CuMnNiF6 (P42nm)

The starting structure is that of LiCuCoF6 (P42nm), with Co replaced by Mn, Cu replaced by Ni, and Li replaced by Cu.

VASP relaxed the atoms and the lattice in PBE+U, with PBE PAW potentials (F, Mn_pv, Ni_pv, Cu), a 520 eV cutoff, Gaussian smearing of 0.05 eV, U = 3.9 eV on Mn d, U = 6.2 eV on Ni d and 5×5×3 k-points along the computed cell's own vectors. r2SCAN was run once at that geometry, with no U, from the same starting spins. The spins are collinear and spin–orbit coupling is left out, so no moment has an orbital part. An atom's moment is the part within a sphere round it, so the atoms' moments needn't add up to the cell's. In a test, such moments on V to Ni lay typically 0.2 to 0.4 μB from measured ordered moments. In a test, a search of spin orders like the one below ended with antiparallel spins for three in four known antiferromagnets, and with parallel ones for seven in eight ferromagnets.

Computing times, on virtual CPUs of a shared Intel Xeon server
Method | k-points | Work | Runs | Total CPU time
PBE+U (VASP) | 5×5×3 | 1 cell of 18 atoms, relaxed | 16 | 13 h
r2SCAN (VASP) | 5×5×3 | 1 cell of 18 atoms, fixed geometry | 1 | 2.6 h
A total includes any relaxation, mostly from another method's geometry, and further runs for band edges, spin states, other properties or references, whose cells and meshes can differ.

In a metal, r2SCAN tends to overstate moments. The PBE+U formation energy is against the pure elements, each relaxed by the same method but with no U on Mn or Ni. It includes the fitted corrections of Wang et al. (2021) that the Materials Project uses: −0.462 eV for each F, −1.668 eV for each Mn and −2.541 eV for each Ni. In a test on known compounds, such values lay typically 0.05 eV per atom from measured enthalpies, and over 0.18 in one case of ten. It doesn't show whether the crystal is stable against other compounds.

The crystal is tetragonal (P42nm). Its 18-atom cell in fractional coordinates:
a, b, c = 4.768, 4.768, 9.689 Å; α, β, γ = 90°, 90°, 90°
F 0.2024 0.7976 0.1625
F 0.2035 0.7965 0.5008
F 0.1927 0.8073 0.8371
F 0.7976 0.2024 0.1625
F 0.7965 0.2035 0.5008
F 0.8073 0.1927 0.8371
F 0.2965 0.2965 0.0008
F 0.3073 0.3073 0.3371
F 0.2976 0.2976 0.6625
F 0.6927 0.6927 0.3371
F 0.7024 0.7024 0.6625
F 0.7035 0.7035 0.0008
Mn 0.5 0.5 0.834
Mn 0 0 0.334
Ni 0.5 0.5 0.4998
Ni 0 0 0.9998
Cu 0.5 0.5 0.1652
Cu 0 0 0.6652

Spin moments in μB, in the same order of atoms:
PBE+U: 0.02 −0.02 −0.03 0.02 −0.02 −0.03 0.02 0.03 −0.02 0.03 −0.02 0.02 4.60 −4.60 1.83 −1.83 0.67 −0.67
r2SCAN: 0.00 −0.01 −0.02 0.00 −0.01 −0.02 0.01 0.02 0.00 0.02 0.00 0.01 4.51 −4.51 1.75 −1.75 0.70 −0.70

Net spin moment of the 18-atom cell: PBE+U gives 0.00 μB, r2SCAN gives 0.01 μB
Formation energy: PBE+U gives −2.361 eV/atom
Volume: PBE+U gives 12.23 Å³ per atom

In PBE+U the state given has antiparallel spins that cancel, and no gap or one of under 0.1 eV. Its spins started with sizes of 5 μB on Mn, 3 μB on Ni and 1 μB on Cu. The crystal was first relaxed from a start with parallel spins, and two other patterns of signs were then tried at that geometry. The lower lay 51 meV per atom of Cu, Mn or Ni below the first state, so it was relaxed in its turn and is the one given. The first had parallel spins, with a net moment of 15.72 μB for this cell. An order that wasn't tried may lie lower. The relaxation kept the symmetry of the atoms and their starting spins. Any distortions of under 0.02 Å were then averaged out.